Relaxed structures: Sr2Pt2Al3

Films of Sr2Pt2Al3 with (100) faces were cut to different thicknesses. Each has the bulk's composition, and bare surfaces. Indices refer to the conventional cell of the ordered crystal (C2/m). The in-plane lattice was held at the bulk's, and all atoms relaxed.

The (100) surface of Sr2Pt2Al3 (C2/m), 4.9 Å film, relaxed in r2SCAN:
7
Lattice="4.1855 0 0 0 7.5504 0 0 0 16.0287" pbc="T T F"
Sr 0 7.273 6.205
Al 2.093 2.086 7.16
Pt 0 3.4 7.332
Al 2.093 4.67 8.014
Pt 0 5.939 8.697
Al 2.093 7.253 8.869
Sr 0 2.066 9.824

The (100) surface of Sr2Pt2Al3 (C2/m), 4.9 Å film, relaxed in PBEsol:
7
Lattice="4.1655 0 0 0 7.4958 0 0 0 16.0287" pbc="T T F"
Sr 0 7.19 6.224
Al 2.083 2.042 7.164
Pt 0 3.376 7.326
Al 2.083 4.636 8.014
Pt 0 5.896 8.703
Al 2.083 7.229 8.865
Sr 0 2.082 9.805

The (100) surface of Sr2Pt2Al3 (C2/m), 9.7 Å film, relaxed in r2SCAN:
14
Lattice="4.1855 0 0 0 7.5504 0 0 0 20.8951" pbc="T T F"
Al 2.093 2.587 6.403
Sr 0 7.057 6.458
Pt 0 3.807 6.905
Al 2.093 4.736 8.067
Pt 0 5.611 9.247
Sr 0 2.101 9.297
Al 2.093 7.018 9.549
Al 0 6.991 11.346
Pt 2.093 0.847 11.648
Sr 2.093 4.358 11.598
Al 0 1.722 12.828
Pt 2.093 2.652 13.99
Sr 2.093 6.951 14.437
Al 0 3.871 14.492

The (100) surface of Sr2Pt2Al3 (C2/m), 9.7 Å film, relaxed in PBEsol:
14
Lattice="4.1655 0 0 0 7.4958 0 0 0 20.8951" pbc="T T F"
Al 2.083 2.449 6.504
Sr 0 6.983 6.516
Pt 0 3.72 6.946
Al 2.083 4.671 8.072
Sr 0 2.076 9.343
Pt 0 5.561 9.25
Al 2.083 6.994 9.522
Al 0 6.913 11.373
Pt 2.083 0.851 11.645
Sr 2.083 4.336 11.552
Al 0 1.741 12.823
Pt 2.083 2.691 13.949
Al 0 3.963 14.391
Sr 2.083 6.925 14.379

The (100) surface of Sr2Pt2Al3 (C2/m), 14.6 Å film, relaxed in r2SCAN:
21
Lattice="4.1855 0 0 0 7.5504 0 0 0 25.7614" pbc="T T F"
Al 2.093 2.6 6.395
Sr 0 7.107 6.421
Pt 0 3.835 6.879
Al 2.093 4.783 8.025
Pt 0 5.665 9.218
Sr 0 2.11 9.259
Al 2.093 7.066 9.539
Al 0 7.034 11.347
Sr 2.093 4.348 11.521
Pt 2.093 0.968 11.625
Al 0 1.789 12.881
Pt 2.093 2.61 14.137
Sr 2.093 6.78 14.241
Al 0 4.094 14.415
Al 2.093 4.062 16.222
Sr 0 1.467 16.502
Pt 0 5.463 16.544
Al 2.093 6.345 17.737
Pt 0 7.293 18.883
Sr 0 4.022 19.34
Al 2.093 0.978 19.367

The (100) surface of Sr2Pt2Al3 (C2/m), 14.6 Å film, relaxed in PBEsol:
21
Lattice="4.1655 0 0 0 7.4958 0 0 0 25.7614" pbc="T T F"
Al 2.083 2.425 6.534
Sr 0 6.991 6.513
Pt 0 3.711 6.957
Al 2.083 4.68 8.067
Sr 0 2.054 9.344
Pt 0 5.576 9.252
Al 2.083 7.003 9.545
Al 0 6.92 11.4
Sr 2.083 4.311 11.525
Pt 2.083 0.931 11.651
Al 0 1.776 12.881
Pt 2.083 2.62 14.111
Sr 2.083 6.737 14.237
Al 0 4.127 14.361
Al 2.083 4.045 16.216
Sr 0 1.498 16.417
Pt 0 5.471 16.51
Al 2.083 6.368 17.694
Pt 0 7.336 18.804
Al 2.083 1.126 19.227
Sr 0 4.057 19.248
